Orthorhombic WMo2VTe8 from first principles

WMo2VTe8 was built from WMo2VS8 (Pmm2; itself made from MoS2 by substitution) by replacing S by Te.

How was it computed?
The geometry is from rev-vdW-DF2 (VASP, 520 eV cutoff) under symmetry constraints. Values from r2SCAN+rVV10 (VASP) and LDA (GPAW) follow a separate relaxation.

Computing times, on virtual CPUs of a shared server
Method | k-points | One run
rev-vdW-DF2 (VASP) | 9×3×5 | not given
LDA (GPAW) | 9×3×5 | 2.2 min on 4 CPUs
r2SCAN+rVV10 (VASP) | 9×3×5 | not given
One run is the wall time to compute the 12-atom cell from scratch, at fixed geometry with those k-points, plus any analysis of its bands, orbitals and charges, which differs between methods.

The density of states is a broadened average over interpolated bands, and can be 20% or more from the value at the Fermi level itself. The orbitals' densities at the program's own Fermi level add up to more than the rev-vdW-DF2 density of states. Two such values in three are over 10% too low, and some by half.

Where are the atoms?
The crystal is orthorhombic (Pmm2). Its primitive cell in extended XYZ format, in Å:
12
Lattice="-3.5491 0 0 0 13.8289 0 0 0 -6.1497" pbc="T T T"
Te 0 1.808 -4.102
Te -1.775 5.095 -5.147
Te 0 12.021 -4.102
Te -1.775 8.734 -5.147
Te -1.775 1.81 -1.032
Te 0 5.185 -2.02
Te -1.775 12.019 -1.032
Te 0 8.644 -2.02
V -1.775 6.914 -0.958
Mo -1.775 0 -5.131
Mo 0 0 -2.053
W 0 6.914 -4.154

What does the calculation predict?
Method | Formation energy (eV/atom) | Volume per atom (Å³) | Density of states within 0.4 eV of E_F (states/eV per atom)
rev-vdW-DF2 | −0.205 | 25.15 | 0.32
r2SCAN+rVV10 | n/a | 25.68 | 0.29
LDA | −0.260 | 23.29 | 0.30

It has no band gap in rev-vdW-DF2, and the states at the Fermi level are mainly V d, Te p and W d.